Relaxed structures: ScTaS4

In ScTaS4, every Sc atom was replaced by Y, Lu or Bi. Each began in the structure of ScTaS4, and the atoms and the lattice relaxed within its symmetry.

ScTaS4 (P2/m), relaxed in r2SCAN+D3(BJ) (our DFT code):
{"group": "P2/m", "cell": {"a": 5.758, "b": 3.535, "c": 6.205, "beta": 90.02}, "sites": [["S", "2m", 0.2483, 0, 0.345], ["S", "2n", 0.2456, 0.5, 0.8165], ["Sc", "1a", 0, 0, 0], ["Ta", "1f", 0, 0.5, 0.5]]}

ScTaS4 (P2/m), relaxed in LDA (VASP):
{"group": "P2/m", "cell": {"a": 5.522, "b": 3.454, "c": 6.09, "beta": 90.02}, "sites": [["S", "2m", 0.2623, 0, 0.3427], ["S", "2n", 0.2591, 0.5, 0.8179], ["Sc", "1a", 0, 0, 0], ["Ta", "1f", 0, 0.5, 0.5]]}

ScTaS4 (P2/m), relaxed in BEEF-vdW (VASP):
{"group": "P2/m", "cell": {"a": 6.209, "b": 3.568, "c": 6.265, "beta": 90.07}, "sites": [["S", "2m", 0.2317, 0, 0.3455], ["S", "2n", 0.2288, 0.5, 0.8163], ["Sc", "1a", 0, 0, 0], ["Ta", "1f", 0, 0.5, 0.5]]}

ScTaS4 (P2/m), relaxed in r2SCAN+D3(BJ)+SOC (our DFT code):
{"group": "P2/m", "cell": {"a": 5.76, "b": 3.535, "c": 6.205, "beta": 90.03}, "sites": [["S", "2m", 0.2482, 0, 0.3451], ["S", "2n", 0.2456, 0.5, 0.8164], ["Sc", "1a", 0, 0, 0], ["Ta", "1f", 0, 0.5, 0.5]]}

ScTaS4 (P2/m), relaxed in HSE06+D3(BJ) (our DFT code):
{"group": "P2/m", "cell": {"a": 5.566, "b": 3.493, "c": 6.129, "beta": 90.08}, "sites": [["S", "2m", 0.2577, 0, 0.3444], ["S", "2n", 0.2552, 0.5, 0.8172], ["Sc", "1a", 0, 0, 0], ["Ta", "1f", 0, 0.5, 0.5]]}

YTaS4 (P2/m), relaxed in rVV10 (our DFT code):
{"group": "P2/m", "cell": {"a": 5.749, "b": 3.686, "c": 6.597, "beta": 90.92}, "sites": [["S", "2m", 0.2487, 0, 0.359], ["S", "2n", 0.2538, 0.5, 0.8024], ["Ta", "1f", 0, 0.5, 0.5], ["Y", "1a", 0, 0, 0]]}

YTaS4 (P2/m), relaxed in BEEF-vdW (VASP):
{"group": "P2/m", "cell": {"a": 6.202, "b": 3.681, "c": 6.586, "beta": 91.25}, "sites": [["S", "2m", 0.2291, 0, 0.361], ["S", "2n", 0.2331, 0.5, 0.803], ["Ta", "1f", 0, 0.5, 0.5], ["Y", "1a", 0, 0, 0]]}

YTaS4 (P2/m), relaxed in r2SCAN+D3(BJ)+SOC (our DFT code):
{"group": "P2/m", "cell": {"a": 5.767, "b": 3.647, "c": 6.539, "beta": 91.01}, "sites": [["S", "2m", 0.2444, 0, 0.36], ["S", "2n", 0.2499, 0.5, 0.8014], ["Ta", "1f", 0, 0.5, 0.5], ["Y", "1a", 0, 0, 0]]}

YTaS4 (P2/m), relaxed in HSE06+D3(BJ) (our DFT code):
{"group": "P2/m", "cell": {"a": 5.566, "b": 3.602, "c": 6.468, "beta": 91.09}, "sites": [["S", "2m", 0.2536, 0, 0.3595], ["S", "2n", 0.2599, 0.5, 0.8019], ["Ta", "1f", 0, 0.5, 0.5], ["Y", "1a", 0, 0, 0]]}

LuTaS4 (P2/m), relaxed in rVV10 (our DFT code):
{"group": "P2/m", "cell": {"a": 5.761, "b": 3.646, "c": 6.459, "beta": 90.44}, "sites": [["Lu", "1a", 0, 0, 0], ["S", "2m", 0.2501, 0, 0.353], ["S", "2n", 0.2526, 0.5, 0.8078], ["Ta", "1f", 0, 0.5, 0.5]]}

LuTaS4 (P2/m), relaxed in BEEF-vdW (VASP):
{"group": "P2/m", "cell": {"a": 6.212, "b": 3.645, "c": 6.461, "beta": 90.69}, "sites": [["Lu", "1a", 0, 0, 0], ["S", "2m", 0.2302, 0, 0.3553], ["S", "2n", 0.2322, 0.5, 0.8073], ["Ta", "1f", 0, 0.5, 0.5]]}

LuTaS4 (P2/m), relaxed in r2SCAN+D3(BJ)+SOC (our DFT code):
{"group": "P2/m", "cell": {"a": 5.778, "b": 3.602, "c": 6.378, "beta": 90.45}, "sites": [["Lu", "1a", 0, 0, 0], ["S", "2m", 0.246, 0, 0.3532], ["S", "2n", 0.2486, 0.5, 0.8078], ["Ta", "1f", 0, 0.5, 0.5]]}

LuTaS4 (P2/m), relaxed in HSE06+D3(BJ) (our DFT code):
{"group": "P2/m", "cell": {"a": 5.58, "b": 3.568, "c": 6.342, "beta": 90.62}, "sites": [["Lu", "1a", 0, 0, 0], ["S", "2m", 0.255, 0, 0.3543], ["S", "2n", 0.2588, 0.5, 0.8067], ["Ta", "1f", 0, 0.5, 0.5]]}

BiTaS4 (P2/m), unstable to distortion according to a learned potential, relaxed in rVV10 (our DFT code):
{"group": "P2/m", "cell": {"a": 5.707, "b": 3.697, "c": 6.827, "beta": 92.4}, "sites": [["Bi", "1a", 0, 0, 0], ["S", "2m", 0.248, 0, 0.3644], ["S", "2n", 0.2629, 0.5, 0.795], ["Ta", "1f", 0, 0.5, 0.5]]}

BiTaS4 (P2/m), unstable to distortion according to a learned potential, relaxed in LDA (VASP):
{"group": "P2/m", "cell": {"a": 5.504, "b": 3.582, "c": 6.668, "beta": 92.21}, "sites": [["Bi", "1a", 0, 0, 0], ["S", "2m", 0.255, 0, 0.3625], ["S", "2n", 0.2698, 0.5, 0.7944], ["Ta", "1f", 0, 0.5, 0.5]]}

BiTaS4 (P2/m), unstable to distortion according to a learned potential, relaxed in BEEF-vdW (VASP):
{"group": "P2/m", "cell": {"a": 6.191, "b": 3.691, "c": 6.792, "beta": 92.62}, "sites": [["Bi", "1a", 0, 0, 0], ["S", "2m", 0.2274, 0, 0.3657], ["S", "2n", 0.2401, 0.5, 0.796], ["Ta", "1f", 0, 0.5, 0.5]]}

BiTaS4 (P2/m), unstable to distortion according to a learned potential, relaxed in r2SCAN+D3(BJ)+SOC (our DFT code):
{"group": "P2/m", "cell": {"a": 5.733, "b": 3.641, "c": 6.735, "beta": 92.41}, "sites": [["Bi", "1a", 0, 0, 0], ["S", "2m", 0.2433, 0, 0.3636], ["S", "2n", 0.2574, 0.5, 0.7954], ["Ta", "1f", 0, 0.5, 0.5]]}

BiTaS4 (P2/m), unstable to distortion according to a learned potential, relaxed in HSE06+D3(BJ) (our DFT code):
{"group": "P2/m", "cell": {"a": 5.517, "b": 3.601, "c": 6.646, "beta": 92.43}, "sites": [["Bi", "1a", 0, 0, 0], ["S", "2m", 0.2528, 0, 0.3626], ["S", "2n", 0.2673, 0.5, 0.797], ["Ta", "1f", 0, 0.5, 0.5]]}

LuTaS4 (P2/m), held on the lattice of ScTaS4, relaxed in r2SCAN+D3(BJ) (our DFT code):
{"group": "P2/m", "cell": {"a": 5.76, "b": 3.535, "c": 6.206, "beta": 90.02}, "sites": [["Lu", "1a", 0, 0, 0], ["S", "2m", 0.2519, 0, 0.3504], ["S", "2n", 0.2561, 0.5, 0.8082], ["Ta", "1f", 0, 0.5, 0.5]]}

LuTaS4 (P2/m), held on the lattice of ScTaS4, relaxed in rVV10 (our DFT code):
{"group": "P2/m", "cell": {"a": 5.754, "b": 3.572, "c": 6.27, "beta": 90.02}, "sites": [["Lu", "1a", 0, 0, 0], ["S", "2m", 0.256, 0, 0.6502], ["S", "2n", 0.2601, 0.5, 0.1917], ["Ta", "1f", 0, 0.5, 0.5]]}

LuTaS4 (P2/m), held on the lattice of ScTaS4, relaxed in BEEF-vdW (VASP):
{"group": "P2/m", "cell": {"a": 6.209, "b": 3.568, "c": 6.265, "beta": 90.07}, "sites": [["Lu", "1a", 0, 0, 0], ["S", "2m", 0.2357, 0, 0.3513], ["S", "2n", 0.2397, 0.5, 0.8072], ["Ta", "1f", 0, 0.5, 0.5]]}

LuTaS4 (P2/m), held on the lattice of ScTaS4, relaxed in r2SCAN+D3(BJ)+SOC (our DFT code):
{"group": "P2/m", "cell": {"a": 5.758, "b": 3.535, "c": 6.205, "beta": 90.03}, "sites": [["Lu", "1a", 0, 0, 0], ["S", "2m", 0.2518, 0, 0.3503], ["S", "2n", 0.2559, 0.5, 0.8084], ["Ta", "1f", 0, 0.5, 0.5]]}

LuTaS4 (P2/m), held on the lattice of ScTaS4, relaxed in HSE06+D3(BJ) (our DFT code):
{"group": "P2/m", "cell": {"a": 5.567, "b": 3.492, "c": 6.129, "beta": 90.07}, "sites": [["Lu", "1a", 0, 0, 0], ["S", "2m", 0.2619, 0, 0.3509], ["S", "2n", 0.2671, 0.5, 0.8074], ["Ta", "1f", 0, 0.5, 0.5]]}
